Relaxed structures: Hf2TiN3

The Ti and Hf atoms of Hf2TiN3 were arranged in different patterns on the sites that they share. All patterns used one cell of 12 atoms with 6 of these sites, and the atoms and the lattice relaxed.

Hf2TiN3 (C2/m), Immm order, relaxed in PBE (VASP):
{"group": "C2/m", "cell": {"a": 5.459, "b": 9.454, "c": 3.158, "beta": 125.32}, "sites": [["Hf", "4g", 0, 0.164, 0], ["N", "2c", 0, 0, 0.5], ["N", "4h", 0, 0.3343, 0.5], ["Ti", "2b", 0, 0.5, 0]]}

Hf2TiN3 (C2/c), relaxed in PBE (VASP):
{"group": "C2/c", "cell": {"a": 5.455, "b": 9.468, "c": 5.459, "beta": 109.39}, "sites": [["Hf", "4e", 0, 0.2483, 0.75], ["Hf", "4e", 0, 0.4172, 0.25], ["N", "4d", 0.25, 0.25, 0.5], ["N", "8f", 0.2477, 0.083, 0.9998], ["Ti", "4e", 0, 0.0777, 0.25]]}

Hf2TiN3 (C2/m), C2/m order, relaxed in PBE (VASP):
{"group": "C2/m", "cell": {"a": 5.463, "b": 9.476, "c": 5.443, "beta": 109.53}, "sites": [["Hf", "2b", 0, 0.5, 0], ["Hf", "2c", 0, 0, 0.5], ["Hf", "4g", 0, 0.1687, 0], ["N", "4i", 0.2469, 0.5, 0.7458], ["N", "8j", 0.2498, 0.1673, 0.7468], ["Ti", "4h", 0, 0.3311, 0.5]]}
